Relaxed structures: Ta3AlC2

A uniaxial stress strained Ta3AlC2 along [0001]. Positive strain is tensile. The atoms and the rest of the lattice relaxed, so that the only stress is the imposed one.

Ta3AlC2 (P63/mmc), relaxed in MS-PBEl (VASP):
{"group": "P6_3/mmc", "cell": {"a": 3.084, "c": 19.204}, "sites": [["Al", "2b", 0, 0, 0.25], ["C", "4f", "1/3", "2/3", 0.5683], ["Ta", "2a", 0, 0, 0], ["Ta", "4f", "1/3", "2/3", 0.1338]]}

Ta3AlC2 (P63/mmc), +0.5% uniaxial strain along [0001], relaxed in r2SCAN (our DFT code):
{"group": "P6_3/mmc", "cell": {"a": 3.083, "c": 19.299}, "sites": [["Al", "2b", 0, 0, 0.25], ["C", "4f", "1/3", "2/3", 0.5681], ["Ta", "2a", 0, 0, 0], ["Ta", "4f", "1/3", "2/3", 0.134]]}

Ta3AlC2 (P63/mmc), +0.5% uniaxial strain along [0001], relaxed in PBEsol (our DFT code):
{"group": "P6_3/mmc", "cell": {"a": 3.071, "c": 19.212}, "sites": [["Al", "2b", 0, 0, 0.25], ["C", "4f", "1/3", "2/3", 0.5682], ["Ta", "2a", 0, 0, 0], ["Ta", "4f", "1/3", "2/3", 0.1337]]}

Ta3AlC2 (P63/mmc), +0.5% uniaxial strain along [0001], relaxed in r2SCAN+SOC (our DFT code):
{"group": "P6_3/mmc", "cell": {"a": 3.082, "c": 19.289}, "sites": [["Al", "2b", 0, 0, 0.25], ["C", "4f", "1/3", "2/3", 0.568], ["Ta", "2a", 0, 0, 0], ["Ta", "4f", "1/3", "2/3", 0.134]]}

Ta3AlC2 (P63/mmc), +1% uniaxial strain along [0001], relaxed in r2SCAN+SOC (our DFT code):
{"group": "P6_3/mmc", "cell": {"a": 3.079, "c": 19.385}, "sites": [["Al", "2b", 0, 0, 0.25], ["C", "4f", "1/3", "2/3", 0.5679], ["Ta", "2a", 0, 0, 0], ["Ta", "4f", "1/3", "2/3", 0.1337]]}

Ta3AlC2 (P63/mmc), +1.5% uniaxial strain along [0001], relaxed in r2SCAN (our DFT code):
{"group": "P6_3/mmc", "cell": {"a": 3.077, "c": 19.491}, "sites": [["Al", "2b", 0, 0, 0.25], ["C", "4f", "1/3", "2/3", 0.5678], ["Ta", "2a", 0, 0, 0], ["Ta", "4f", "1/3", "2/3", 0.1335]]}

Ta3AlC2 (P63/mmc), +1.5% uniaxial strain along [0001], relaxed in PBEsol (our DFT code):
{"group": "P6_3/mmc", "cell": {"a": 3.065, "c": 19.403}, "sites": [["Al", "2b", 0, 0, 0.25], ["C", "4f", "1/3", "2/3", 0.568], ["Ta", "2a", 0, 0, 0], ["Ta", "4f", "1/3", "2/3", 0.1333]]}

Ta3AlC2 (P63/mmc), +1.5% uniaxial strain along [0001], relaxed in MS-PBEl (VASP):
{"group": "P6_3/mmc", "cell": {"a": 3.074, "c": 19.492}, "sites": [["Al", "2b", 0, 0, 0.25], ["C", "4f", "1/3", "2/3", 0.5679], ["Ta", "2a", 0, 0, 0], ["Ta", "4f", "1/3", "2/3", 0.1332]]}

Ta3AlC2 (P63/mmc), +1.5% uniaxial strain along [0001], relaxed in r2SCAN+SOC (our DFT code):
{"group": "P6_3/mmc", "cell": {"a": 3.076, "c": 19.481}, "sites": [["Al", "2b", 0, 0, 0.25], ["C", "4f", "1/3", "2/3", 0.5678], ["Ta", "2a", 0, 0, 0], ["Ta", "4f", "1/3", "2/3", 0.1335]]}

Ta3AlC2 (P63/mmc), +1.5% uniaxial strain along [0001], relaxed in HSE06 (our DFT code):
{"group": "P6_3/mmc", "cell": {"a": 3.071, "c": 19.471}, "sites": [["Al", "2b", 0, 0, 0.25], ["C", "4f", "1/3", "2/3", 0.5676], ["Ta", "2a", 0, 0, 0], ["Ta", "4f", "1/3", "2/3", 0.1331]]}

Ta3AlC2 (P63/mmc), +1.5% uniaxial strain along [0001], other dimensions held, relaxed in r2SCAN (our DFT code):
{"group": "P6_3/mmc", "cell": {"a": 3.087, "c": 19.491}, "sites": [["Al", "2b", 0, 0, 0.25], ["C", "4f", "1/3", "2/3", 0.5678], ["Ta", "2a", 0, 0, 0], ["Ta", "4f", "1/3", "2/3", 0.1334]]}

Ta3AlC2 (P63/mmc), +1.5% uniaxial strain along [0001], other dimensions held, relaxed in PBEsol (our DFT code):
{"group": "P6_3/mmc", "cell": {"a": 3.075, "c": 19.403}, "sites": [["Al", "2b", 0, 0, 0.25], ["C", "4f", "1/3", "2/3", 0.5679], ["Ta", "2a", 0, 0, 0], ["Ta", "4f", "1/3", "2/3", 0.1331]]}

Ta3AlC2 (P63/mmc), +1.5% uniaxial strain along [0001], other dimensions held, relaxed in r2SCAN+SOC (our DFT code):
{"group": "P6_3/mmc", "cell": {"a": 3.086, "c": 19.481}, "sites": [["Al", "2b", 0, 0, 0.25], ["C", "4f", "1/3", "2/3", 0.5677], ["Ta", "2a", 0, 0, 0], ["Ta", "4f", "1/3", "2/3", 0.1334]]}
